Relaxed structures: HfZrO4

In HfZrO4, one Zr atom in 4 was replaced by Y or Bi. All runs used one cell of 24 atoms, in which the atoms and the lattice relaxed.

Y substituting for Zr in HfZrO4 (Pban), 1 in 4, spin-polarized, relaxed in PBE (VASP):
{"group": "F222", "cell": {"a": 10.298, "b": 10.323, "c": 10.496}, "sites": [["Hf", "8h", 0.25, 0.25, 0.5024], ["Hf", "8i", 0.25, 0.0027, 0.25], ["O", "16k", 0.1135, 0.1106, 0.3482], ["O", "16k", 0.1251, 0.1216, 0.8461], ["O", "16k", 0.1272, 0.1312, 0.5961], ["O", "16k", 0.1357, 0.1371, 0.1083], ["Y", "4a", 0, 0, 0], ["Zr", "4b", 0, 0, 0.5], ["Zr", "8j", 0.0009, 0.25, 0.25]]}

Bi substituting for Zr in HfZrO4 (Pban), 1 in 4, spin-polarized, relaxed in PBE (VASP):
{"group": "F222", "cell": {"a": 10.293, "b": 10.296, "c": 10.652}, "sites": [["Bi", "4a", 0, 0, 0], ["Hf", "8h", 0.25, 0.25, 0.0066], ["Hf", "8j", 0.0024, 0.25, 0.75], ["O", "16k", 0.1172, 0.119, 0.6559], ["O", "16k", 0.1267, 0.1294, 0.1559], ["O", "16k", 0.1276, 0.1252, 0.4059], ["O", "16k", 0.1332, 0.1336, 0.8965], ["Zr", "4b", 0, 0, 0.5], ["Zr", "8i", 0.25, 0.0007, 0.75]]}
